Relaxed structures: In3Ga3P4As2

One point defect at a time was put into In3Ga3P4As2: P-on-As antisite (next to 4 In); In vacancy (next to 4 P); P-on-In antisite (next to 2 As and 2 P). The perfect cell has 24 atoms. Its lattice was held, and the atoms relaxed.

In3Ga3P4As2 (Pmm2), relaxed in r2SCAN:
{"group": "Pmm2", "cell": {"a": 4.047, "b": 4.055, "c": 17.349}, "sites": [["As", "1b", 0, 0.5, 0.3974], ["As", "1c", 0.5, 0, 0.5849], ["Ga", "1a", 0, 0, 0.3174], ["Ga", "1d", 0.5, 0.5, 0.1669], ["Ga", "1d", 0.5, 0.5, 0.8415], ["In", "1a", 0, 0, 0.0043], ["In", "1a", 0, 0, 0.6785], ["In", "1d", 0.5, 0.5, 0.4917], ["P", "1b", 0, 0.5, 0.0925], ["P", "1b", 0, 0.5, 0.7669], ["P", "1c", 0.5, 0, 0.2421], ["P", "1c", 0.5, 0, 0.9159]]}

In3Ga3P4As2 (Pmm2), relaxed in PBEsol:
{"group": "Pmm2", "cell": {"a": 4.036, "b": 4.044, "c": 17.267}, "sites": [["As", "1b", 0, 0.5, 0.3974], ["As", "1c", 0.5, 0, 0.5851], ["Ga", "1a", 0, 0, 0.3171], ["Ga", "1d", 0.5, 0.5, 0.1667], ["Ga", "1d", 0.5, 0.5, 0.8417], ["In", "1a", 0, 0, 0.0043], ["In", "1a", 0, 0, 0.6789], ["In", "1d", 0.5, 0.5, 0.4918], ["P", "1b", 0, 0.5, 0.0923], ["P", "1b", 0, 0.5, 0.7671], ["P", "1c", 0.5, 0, 0.2418], ["P", "1c", 0.5, 0, 0.916]]}

In3Ga3P4As2 (Pmm2), relaxed in r2SCAN+D3(BJ):
{"group": "Pmm2", "cell": {"a": 4.028, "b": 4.036, "c": 17.272}, "sites": [["As", "1b", 0, 0.5, 0.3972], ["As", "1c", 0.5, 0, 0.5849], ["Ga", "1a", 0, 0, 0.3173], ["Ga", "1d", 0.5, 0.5, 0.1669], ["Ga", "1d", 0.5, 0.5, 0.8416], ["In", "1a", 0, 0, 0.0044], ["In", "1a", 0, 0, 0.6786], ["In", "1d", 0.5, 0.5, 0.4916], ["P", "1b", 0, 0.5, 0.0926], ["P", "1b", 0, 0.5, 0.767], ["P", "1c", 0.5, 0, 0.242], ["P", "1c", 0.5, 0, 0.9159]]}

A neutral P-on-As antisite (next to 4 In) in In3Ga3P4As2 (Pmm2), 24-atom cell, relaxed in r2SCAN:
24
Lattice="-4.0554 4.0474 0 4.0554 4.0474 0 0 -4.0474 -17.3488" pbc="T T T"
P 0 -2.024 -15.865
P 0 2.024 -15.881
Ga -2.018 2.024 -14.574
Ga 2.018 2.024 -14.574
P -2.028 0 -13.271
P 2.028 0 -13.271
In 0 -0.037 -11.73
In 0 4.084 -11.73
P 0 -2.024 -10.151
As 0 2.024 -10.145
In -2.07 2.024 -8.571
In 2.07 2.024 -8.571
As -2.028 4.047 -6.927
As 2.028 4.047 -6.927
Ga 0 0.01 -5.532
Ga 0 4.037 -5.532
P 0 2.024 -4.208
P 0 6.071 -4.225
Ga -2.032 2.024 -2.905
Ga 2.032 2.024 -2.905
P -2.028 4.047 -1.605
P 2.028 4.047 -1.605
In 0 0.006 -0.066
In 0 4.042 -0.066

A neutral P-on-As antisite (next to 4 In) in In3Ga3P4As2 (Pmm2), 24-atom cell, relaxed in PBEsol:
24
Lattice="-4.0444 4.0362 0 4.0444 4.0362 0 0 -4.0362 -17.2671" pbc="T T T"
P 0 -2.018 -15.789
P 0 2.018 -15.809
Ga -2.012 2.018 -14.507
Ga 2.012 2.018 -14.507
P -2.022 0 -13.21
P 2.022 0 -13.21
In 0 -0.038 -11.679
In 0 4.074 -11.679
P 0 -2.018 -10.108
As 0 2.018 -10.1
In -2.067 2.018 -8.534
In 2.067 2.018 -8.534
As -2.022 4.036 -6.897
As 2.022 4.036 -6.897
Ga 0 0.012 -5.503
Ga 0 4.025 -5.503
P 0 2.018 -4.183
P 0 6.054 -4.203
Ga -2.028 2.018 -2.887
Ga 2.028 2.018 -2.887
P -2.022 4.036 -1.593
P 2.022 4.036 -1.593
In 0 0.007 -0.064
In 0 4.03 -0.064

A neutral P-on-As antisite (next to 4 In) in In3Ga3P4As2 (Pmm2), 24-atom cell, relaxed in r2SCAN+D3(BJ):
24
Lattice="-4.0364 4.0282 0 4.0364 4.0282 0 0 -4.0282 -17.272" pbc="T T T"
P 0 -2.014 -15.794
P 0 2.014 -15.811
Ga -2.008 2.014 -14.511
Ga 2.008 2.014 -14.511
P -2.018 0 -13.214
P 2.018 0 -13.214
In 0 -0.037 -11.679
In 0 4.065 -11.679
P 0 -2.014 -10.106
As 0 2.014 -10.099
In -2.061 2.014 -8.531
In 2.061 2.014 -8.531
As -2.018 4.028 -6.893
As 2.018 4.028 -6.893
Ga 0 0.011 -5.506
Ga 0 4.018 -5.506
P 0 2.014 -4.189
P 0 6.042 -4.206
Ga -2.023 2.014 -2.892
Ga 2.023 2.014 -2.892
P -2.018 4.028 -1.599
P 2.018 4.028 -1.599
In 0 0.006 -0.067
In 0 4.022 -0.067

A neutral In vacancy (next to 4 P) in In3Ga3P4As2 (Pmm2), 24-atom cell, spin-polarized, relaxed in r2SCAN:
23
Lattice="-4.0554 4.0474 0 4.0554 4.0474 0 0 -4.0474 -17.3488" pbc="T T T"
P 0 -2.094 -15.953
P 0 2.094 -15.953
Ga -2.028 2.024 -14.692
Ga 2.028 2.024 -14.692
P -2.011 0 -13.351
P 2.011 0 -13.351
In 0 0 -11.807
In 0 4.047 -11.836
As 0 -2.032 -10.16
As 0 2.032 -10.16
In -2.028 2.024 -8.528
In 2.028 2.024 -8.528
As -2.031 4.047 -6.869
As 2.031 4.047 -6.869
Ga 0 0 -5.451
Ga 0 4.047 -5.468
P 0 2.038 -4.153
P 0 6.056 -4.153
Ga -2.028 2.024 -2.811
Ga 2.028 2.024 -2.811
P -2.068 4.047 -1.555
P 2.068 4.047 -1.555
In 0 4.047 -0.057

A neutral In vacancy (next to 4 P) in In3Ga3P4As2 (Pmm2), 24-atom cell, spin-polarized, relaxed in PBEsol (doubtful):
23
Lattice="-4.0444 4.0362 0 4.0444 4.0362 0 0 -4.0362 -17.2671" pbc="T T T"
P 0 -2.144 -15.938
P 0 2.144 -15.938
Ga -2.022 2.018 -14.666
Ga 2.022 2.018 -14.666
P -2.003 0 -13.316
P 2.003 0 -13.316
In 0 0 -11.772
In 0 4.036 -11.812
As 0 -2.03 -10.124
As 0 2.03 -10.124
In -2.022 2.018 -8.491
In 2.022 2.018 -8.491
As -2.027 4.036 -6.827
As 2.027 4.036 -6.827
Ga 0 0 -5.398
Ga 0 4.036 -5.417
P 0 2.031 -4.105
P 0 6.042 -4.105
Ga -2.022 2.018 -2.75
Ga 2.022 2.018 -2.75
P -2.133 4.036 -1.482
P 2.133 4.036 -1.482
In 0 4.036 -0.068

A neutral In vacancy (next to 4 P) in In3Ga3P4As2 (Pmm2), 24-atom cell, spin-polarized, relaxed in r2SCAN+D3(BJ):
23
Lattice="-4.0364 4.0282 0 4.0364 4.0282 0 0 -4.0282 -17.272" pbc="T T T"
P 0 -2.106 -15.914
P 0 2.106 -15.914
Ga -2.018 2.014 -14.653
Ga 2.018 2.014 -14.653
P -1.996 0 -13.311
P 1.996 0 -13.311
In 0 0 -11.76
In 0 4.028 -11.803
As 0 -2.027 -10.12
As 0 2.027 -10.12
In -2.018 2.014 -8.488
In 2.018 2.014 -8.488
As -2.025 4.028 -6.83
As 2.025 4.028 -6.83
Ga 0 0 -5.407
Ga 0 4.028 -5.432
P 0 2.032 -4.116
P 0 6.024 -4.116
Ga -2.018 2.014 -2.774
Ga 2.018 2.014 -2.774
P -2.093 4.028 -1.516
P 2.093 4.028 -1.516
In 0 4.028 -0.071

A neutral P-on-In antisite (next to 2 As and 2 P) in In3Ga3P4As2 (Pmm2), 24-atom cell, relaxed in r2SCAN:
24
Lattice="-4.0554 4.0474 0 4.0554 4.0474 0 0 -4.0474 -17.3488" pbc="T T T"
P -0.009 -2.185 -15.881
P -0.009 1.813 -15.828
Ga -2.065 1.709 -14.575
Ga 2.048 1.709 -14.575
P -2.141 -0.342 -13.258
P 2.123 -0.342 -13.258
P -0.009 4.011 -12.061
In -0.009 -0.109 -11.643
As -0.009 2.261 -10.429
As -0.009 -2.093 -10.006
In -2.013 2.408 -8.56
In 1.996 2.408 -8.56
As -2.041 4.372 -6.893
As 2.024 4.372 -6.893
Ga -0.009 0.1 -5.514
Ga -0.009 4.215 -5.513
P -0.009 2.126 -4.216
P -0.009 6.173 -4.164
Ga -2.023 2.062 -2.891
Ga 2.005 2.062 -2.891
P -2.046 4.05 -1.582
P 2.028 4.05 -1.582
In -0.009 3.909 -0.081
In -0.009 7.924 -0.039

A neutral P-on-In antisite (next to 2 As and 2 P) in In3Ga3P4As2 (Pmm2), 24-atom cell, relaxed in r2SCAN+D3(BJ):
24
Lattice="-4.0364 4.0282 0 4.0364 4.0282 0 0 -4.0282 -17.272" pbc="T T T"
P -0.009 -2.177 -15.809
P -0.009 1.802 -15.755
Ga -2.055 1.692 -14.508
Ga 2.038 1.692 -14.508
P -2.128 -0.348 -13.198
P 2.111 -0.348 -13.198
P -0.009 3.998 -12.01
In -0.009 -0.113 -11.59
As -0.009 2.253 -10.385
As -0.009 -2.093 -9.959
In -1.999 2.407 -8.525
In 1.982 2.407 -8.525
As -2.033 4.362 -6.862
As 2.016 4.362 -6.862
Ga -0.009 0.098 -5.489
Ga -0.009 4.196 -5.49
P -0.009 2.117 -4.2
P -0.009 6.145 -4.145
Ga -2.012 2.054 -2.879
Ga 1.995 2.054 -2.879
P -2.037 4.033 -1.576
P 2.019 4.033 -1.576
In -0.009 3.887 -0.081
In -0.009 7.881 -0.038
